Relaxed structures: Ti5SiN8

In Ti5SiN8, one Ti atom in 10 (site 1 of 2) was replaced by Al, Ga or Sb. All runs used one cell of 28 atoms, in which the atoms and the lattice relaxed.

Al substituting for Ti (site 1 of 2) in Ti5SiN8 (I-4), 1 in 10, spin-polarized, relaxed in r2SCAN (VASP):
{"group": "P-4", "cell": {"a": 6.991, "c": 6.897}, "sites": [["Al", "1d", 0.5, 0.5, 0.5], ["N", "4h", 0.0167, 0.2239, 0.1564], ["N", "4h", 0.0175, 0.2935, 0.6074], ["N", "4h", 0.2066, 0.5188, 0.8944], ["N", "4h", 0.2817, 0.5184, 0.3455], ["Si", "2g", 0, 0.5, 0.7504], ["Ti", "1a", 0, 0, 0], ["Ti", "4h", 0.1421, 0.7459, 0.3804], ["Ti", "4h", 0.2494, 0.3632, 0.1235]]}

Al substituting for Ti (site 1 of 2) in Ti5SiN8 (I-4), 1 in 10, spin-polarized, relaxed in PBE (VASP):
{"group": "P-4", "cell": {"a": 7.015, "c": 6.967}, "sites": [["Al", "1d", 0.5, 0.5, 0.5], ["N", "4h", 0.0193, 0.2235, 0.1564], ["N", "4h", 0.0199, 0.2932, 0.6068], ["N", "4h", 0.2068, 0.521, 0.8946], ["N", "4h", 0.2813, 0.521, 0.3446], ["Si", "2g", 0, 0.5, 0.7501], ["Ti", "1a", 0, 0, 0], ["Ti", "4h", 0.1387, 0.746, 0.3799], ["Ti", "4h", 0.2493, 0.366, 0.1232]]}

Ga substituting for Ti (site 1 of 2) in Ti5SiN8 (I-4), 1 in 10, spin-polarized, relaxed in r2SCAN (VASP):
{"group": "P-4", "cell": {"a": 6.996, "c": 6.945}, "sites": [["Ga", "1d", 0.5, 0.5, 0.5], ["N", "4h", 0.0177, 0.2233, 0.1549], ["N", "4h", 0.0198, 0.2935, 0.6066], ["N", "4h", 0.2061, 0.5196, 0.8927], ["N", "4h", 0.277, 0.5205, 0.3396], ["Si", "2g", 0, 0.5, 0.7487], ["Ti", "1a", 0, 0, 0], ["Ti", "4h", 0.1378, 0.7467, 0.379], ["Ti", "4h", 0.249, 0.3633, 0.1203]]}

Ga substituting for Ti (site 1 of 2) in Ti5SiN8 (I-4), 1 in 10, spin-polarized, relaxed in PBE (VASP):
{"group": "P-4", "cell": {"a": 7.024, "c": 7.008}, "sites": [["Ga", "1d", 0.5, 0.5, 0.5], ["N", "4h", 0.0202, 0.2226, 0.1551], ["N", "4h", 0.022, 0.2933, 0.606], ["N", "4h", 0.2062, 0.5216, 0.8931], ["N", "4h", 0.2766, 0.523, 0.3386], ["Si", "2g", 0, 0.5, 0.7485], ["Ti", "1a", 0, 0, 0], ["Ti", "4h", 0.1348, 0.7469, 0.3786], ["Ti", "4h", 0.249, 0.3655, 0.12]]}

Sb substituting for Ti (site 1 of 2) in Ti5SiN8 (I-4), 1 in 10, relaxed in r2SCAN (VASP) (doubtful):
{"group": "P-4", "cell": {"a": 7.008, "c": 7.034}, "sites": [["N", "4h", 0.0185, 0.2241, 0.1518], ["N", "4h", 0.0225, 0.2927, 0.6065], ["N", "4h", 0.2071, 0.5209, 0.8899], ["N", "4h", 0.2711, 0.5217, 0.3382], ["Sb", "1d", 0.5, 0.5, 0.5], ["Si", "2g", 0, 0.5, 0.748], ["Ti", "1a", 0, 0, 0], ["Ti", "4h", 0.1289, 0.7536, 0.3776], ["Ti", "4h", 0.2483, 0.3608, 0.1131]]}

Sb substituting for Ti (site 1 of 2) in Ti5SiN8 (I-4), 1 in 10, relaxed in PBE (VASP):
{"group": "P-4", "cell": {"a": 7.014, "c": 7.191}, "sites": [["N", "4h", 0.0259, 0.2214, 0.1505], ["N", "4h", 0.0301, 0.2915, 0.6051], ["N", "4h", 0.2079, 0.5264, 0.8876], ["N", "4h", 0.263, 0.5277, 0.3324], ["Sb", "1d", 0.5, 0.5, 0.5], ["Si", "2g", 0, 0.5, 0.7461], ["Ti", "1a", 0, 0, 0], ["Ti", "4h", 0.1168, 0.7514, 0.3757], ["Ti", "4h", 0.2467, 0.3694, 0.1114]]}
